Crystal record: In3GaSb4Se4 (Cm)

In3GaSb4Se4 was derived from InSbSe (Pm) by replacing 25% of the In by Ga in an ordered pattern.

How was it computed?
We optimised the atoms and lattice with plane-wave r2SCAN+D3(BJ) in our DFT code, keeping the symmetry. For comparison we relaxed it with the hybrid HSE06+D3(BJ) (our DFT code).

Computing times, on virtual CPUs of a shared AMD EPYC server
Method | k-points | One run
r2SCAN+D3(BJ) (our DFT code) | 4×4×4 | 3.2 min on 1 CPU
DSH (VASP) | 2×2×2 | not given
HSE06+D3(BJ) (our DFT code) | 2×2×2 | 81 s on 1 CPU
One run is the wall time to compute the 12-atom cell from scratch, at fixed geometry with those k-points, plus any analysis of its bands, orbitals and charges, which differs between methods. One run of DSH (VASP) leaves out the run for its permittivity. Semilocal runs correct the energies, forces and stresses of HSE06+D3(BJ) (our DFT code) for a coarse k-mesh, and a single run's time leaves them out.

Spin-orbit coupling is left out of the properties listed below, though the crystal holds Sb. HSE06+D3(BJ) (our DFT code): In tests on layered crystals, this functional made a layer's own lattice about 1% too small, and put the layers about 3% too close. The HSE06+D3(BJ) k-mesh is coarse, which can put its gap about 0.05 eV off.

What does the calculation predict?
Property | Method and value
Band gap (eV) | r2SCAN+D3(BJ) gives 1.04, HSE06+D3(BJ) gives 1.37
Formation energy (eV/atom) | r2SCAN+D3(BJ) gives −0.411, HSE06+D3(BJ) gives −0.340
Volume per atom (Å³) | r2SCAN+D3(BJ) gives 32.46, HSE06+D3(BJ) gives 30.44
Bulk modulus (GPa) | HSE06+D3(BJ) gives 26

In r2SCAN+D3(BJ) the gap is indirect; the valence edge is mainly Sb p and Se p. rVV10 in our DFT code disagrees on the band gap, giving 0.57 eV. Local-orbital LDA in the program CP2K disagrees on the band gap, giving 0.66 eV.

What is known of its stability?
At 0 K, r2SCAN+D3(BJ) finds no imaginary vibration at the zone centre. Its r2SCAN+D3(BJ) energy of mixing from InSbSe and GaSbSe in the Pm structure is +6 meV/atom.

Where are the atoms?
{"space_group": "Cm (No. 8)", "abc_angstrom": [13.356, 8.057, 8.503], "angles": [90, 121.63, 90], "sites": [["Se", "2a", 0.1274, 0, 0.8705], ["Se", "2a", 0.6312, 0, 0.8579], ["Se", "4b", 0.3662, 0.2597, 0.8126], ["Ga", "2a", 0.9918, 0, 0.986], ["In", "2a", 0.4991, 0, 0.9996], ["In", "4b", 0.2756, 0.2507, 0.0263], ["Sb", "2a", 0.0893, 0, 0.3529], ["Sb", "2a", 0.594, 0, 0.3838], ["Sb", "4b", 0.4535, 0.2561, 0.4006]]}